Computed properties of K2Pb2F3Br3 (Pmm2)

K2Pb2F3Br3 was derived from Cs2Pb2Cl3Br3 (Pmm2; itself made from CsPbCl3 by substitution) by replacing Cl by F, then replacing Cs by K.

VASP relaxed the cell in PBEsol, with PBE PAW potentials (F, K_sv, Br, Pb_d), a 520 eV cutoff, Gaussian smearing of 0.02 eV. That geometry also served for the hybrid HSE06@PBE (GPAW). A copy was also relaxed with the machine-learned potential SevenNet-0.

Computing times, on virtual CPUs of a shared server
Method | k-points | One run
PBEsol (VASP) | 5×4×3 | not given
r2SCAN+D3(BJ) (VASP) | 5×4×3 | not given
HSE06@PBE (GPAW) | 3×2×2 | 81 s on 4 CPUs
SevenNet-0 | n/a | under 1 s on 1 CPU
One run is the wall time to compute the 10-atom cell from scratch, at fixed geometry with those k-points, plus any analysis of its bands, orbitals and charges, which differs between methods.

The HSE06@PBE k-mesh misses a band edge, which was reached by a step of 0.19 eV along the PBEsol bands. Spin-orbit coupling is left out of the properties listed below, though the crystal holds Pb. The formation energy's elemental references include the Br2 molecule.

data_K2Pb2F3Br3
_symmetry_space_group_name_H-M 'Pmm2'
_symmetry_Int_Tables_number 25
_cell_length_a 4.684
_cell_length_b 7.548
_cell_length_c 8.156
_cell_angle_alpha 90
_cell_angle_beta 90
_cell_angle_gamma 90
loop_
_atom_site_label
_atom_site_fract_x
_atom_site_fract_y
_atom_site_fract_z
F1 0 0 0.6735
F2 0.5 0.1935 0.8375
Br1 0.5 0.2449 0.2434
Br2 0 0.5 0.7404
K1 0 0 0.9906
K2 0 0.5 0.3638
Pb1 0.5 0 0.6256
Pb2 0.5 0.5 0.9442

Method | Band gap (eV) | Formation energy (eV/atom) | Volume per atom (Å³) | Harmonic-mean electron mass (m_e)
PBEsol | 2.93 | −1.866 | 28.84 | 2.183
HSE06@PBE | 3.82 | n/a | n/a | n/a
SevenNet-0 | n/a | −1.900 | 30.49 | n/a

In PBEsol the gap is direct; the valence edge is mainly Br p and Pb s; the conduction edge is mainly Pb p and Br p. Local-orbital PBEsol in the program CP2K has no result, as its relaxation didn't settle in 14 steps.

At 0 K, SevenNet-0 finds a vibration that is very soft or unstable.